Relaxed structures: RuRh2Pt

In RuRh2Pt, every Ru atom was replaced by Co or Ir. Each began in the structure of RuRh2Pt, and the atoms and the lattice relaxed within its symmetry.

RuRh2Pt (I-4m2), relaxed in LDA (VASP):
{"group": "I-4m2", "cell": {"a": 3.778, "c": 7.616}, "sites": [["Pt", "2c", 0, 0.5, 0.25], ["Rh", "2b", 0, 0, 0.5], ["Rh", "2d", 0, 0.5, 0.75], ["Ru", "2a", 0, 0, 0]]}

RuRh2Pt (I-4m2), relaxed in MS0 (VASP):
{"group": "I-4m2", "cell": {"a": 3.793, "c": 7.652}, "sites": [["Pt", "2c", 0, 0.5, 0.25], ["Rh", "2b", 0, 0, 0.5], ["Rh", "2d", 0, 0.5, 0.75], ["Ru", "2a", 0, 0, 0]]}

RuRh2Pt (I-4m2), relaxed in HSEsol (our DFT code):
{"group": "I-4m2", "cell": {"a": 3.765, "c": 7.611}, "sites": [["Pt", "2c", 0, 0.5, 0.25], ["Rh", "2b", 0, 0, 0.5], ["Rh", "2d", 0, 0.5, 0.75], ["Ru", "2a", 0, 0, 0]]}

CoRh2Pt (I-4m2), spin-polarized, relaxed in PBEsol (our DFT code):
{"group": "I-4m2", "cell": {"a": 3.76, "c": 7.489}, "sites": [["Co", "2a", 0, 0, 0], ["Pt", "2c", 0, 0.5, 0.25], ["Rh", "2b", 0, 0, 0.5], ["Rh", "2d", 0, 0.5, 0.75]]}

CoRh2Pt (I-4m2), spin-polarized, relaxed in LDA (VASP):
{"group": "I-4m2", "cell": {"a": 3.732, "c": 7.425}, "sites": [["Co", "2a", 0, 0, 0], ["Pt", "2c", 0, 0.5, 0.25], ["Rh", "2b", 0, 0, 0.5], ["Rh", "2d", 0, 0.5, 0.75]]}

CoRh2Pt (I-4m2), spin-polarized, relaxed in MS0 (VASP):
{"group": "I-4m2", "cell": {"a": 3.764, "c": 7.487}, "sites": [["Co", "2a", 0, 0, 0], ["Pt", "2c", 0, 0.5, 0.25], ["Rh", "2b", 0, 0, 0.5], ["Rh", "2d", 0, 0.5, 0.75]]}

CoRh2Pt (I-4m2), spin-polarized, relaxed in HSE06 (our DFT code) (doubtful):
{"group": "I-4m2", "cell": {"a": 3.811, "c": 7.683}, "sites": [["Co", "2a", 0, 0, 0], ["Pt", "2c", 0, 0.5, 0.25], ["Rh", "2b", 0, 0, 0.5], ["Rh", "2d", 0, 0.5, 0.75]]}

CoRh2Pt (I-4m2), spin-polarized, relaxed in HSEsol (our DFT code):
{"group": "I-4m2", "cell": {"a": 3.788, "c": 7.518}, "sites": [["Co", "2a", 0, 0, 0], ["Pt", "2c", 0, 0.5, 0.25], ["Rh", "2b", 0, 0, 0.5], ["Rh", "2d", 0, 0.5, 0.75]]}

IrRh2Pt (I-4m2), relaxed in LDA (VASP):
{"group": "I-4m2", "cell": {"a": 3.806, "c": 7.626}, "sites": [["Ir", "2a", 0, 0, 0], ["Pt", "2c", 0, 0.5, 0.25], ["Rh", "2b", 0, 0, 0.5], ["Rh", "2d", 0, 0.5, 0.75]]}

IrRh2Pt (I-4m2), relaxed in MS0 (VASP):
{"group": "I-4m2", "cell": {"a": 3.811, "c": 7.63}, "sites": [["Ir", "2a", 0, 0, 0], ["Pt", "2c", 0, 0.5, 0.25], ["Rh", "2b", 0, 0, 0.5], ["Rh", "2d", 0, 0.5, 0.75]]}

IrRh2Pt (I-4m2), relaxed in HSE06 (our DFT code):
{"group": "I-4m2", "cell": {"a": 3.821, "c": 7.656}, "sites": [["Ir", "2a", 0, 0, 0], ["Pt", "2c", 0, 0.5, 0.25], ["Rh", "2b", 0, 0, 0.5], ["Rh", "2d", 0, 0.5, 0.75]]}

IrRh2Pt (I-4m2), relaxed in HSEsol (our DFT code):
{"group": "I-4m2", "cell": {"a": 3.794, "c": 7.603}, "sites": [["Ir", "2a", 0, 0, 0], ["Pt", "2c", 0, 0.5, 0.25], ["Rh", "2b", 0, 0, 0.5], ["Rh", "2d", 0, 0.5, 0.75]]}

CoRh2Pt (I-4m2), held on the lattice of RuRh2Pt, spin-polarized, relaxed in r2SCAN (our DFT code):
{"group": "I-4m2", "cell": {"a": 3.816, "c": 7.703}, "sites": [["Co", "2a", 0, 0, 0], ["Pt", "2c", 0, 0.5, 0.25], ["Rh", "2b", 0, 0, 0.5], ["Rh", "2d", 0, 0.5, 0.75]]}

CoRh2Pt (I-4m2), held on the lattice of RuRh2Pt, spin-polarized, relaxed in PBEsol (our DFT code):
{"group": "I-4m2", "cell": {"a": 3.798, "c": 7.656}, "sites": [["Co", "2a", 0, 0, 0], ["Pt", "2c", 0, 0.5, 0.25], ["Rh", "2b", 0, 0, 0.5], ["Rh", "2d", 0, 0.5, 0.75]]}

CoRh2Pt (I-4m2), held on the lattice of RuRh2Pt, spin-polarized, relaxed in LDA (VASP):
{"group": "I-4m2", "cell": {"a": 3.778, "c": 7.616}, "sites": [["Co", "2a", 0, 0, 0], ["Pt", "2c", 0, 0.5, 0.25], ["Rh", "2b", 0, 0, 0.5], ["Rh", "2d", 0, 0.5, 0.75]]}

CoRh2Pt (I-4m2), held on the lattice of RuRh2Pt, spin-polarized, relaxed in MS0 (VASP):
{"group": "I-4m2", "cell": {"a": 3.793, "c": 7.652}, "sites": [["Co", "2a", 0, 0, 0], ["Pt", "2c", 0, 0.5, 0.25], ["Rh", "2b", 0, 0, 0.5], ["Rh", "2d", 0, 0.5, 0.75]]}

CoRh2Pt (I-4m2), held on the lattice of RuRh2Pt, spin-polarized, relaxed in HSE06 (our DFT code):
{"group": "I-4m2", "cell": {"a": 3.792, "c": 7.666}, "sites": [["Co", "2a", 0, 0, 0], ["Pt", "2c", 0, 0.5, 0.25], ["Rh", "2b", 0, 0, 0.5], ["Rh", "2d", 0, 0.5, 0.75]]}

CoRh2Pt (I-4m2), held on the lattice of RuRh2Pt, spin-polarized, relaxed in HSEsol (our DFT code):
{"group": "I-4m2", "cell": {"a": 3.765, "c": 7.611}, "sites": [["Co", "2a", 0, 0, 0], ["Pt", "2c", 0, 0.5, 0.25], ["Rh", "2b", 0, 0, 0.5], ["Rh", "2d", 0, 0.5, 0.75]]}
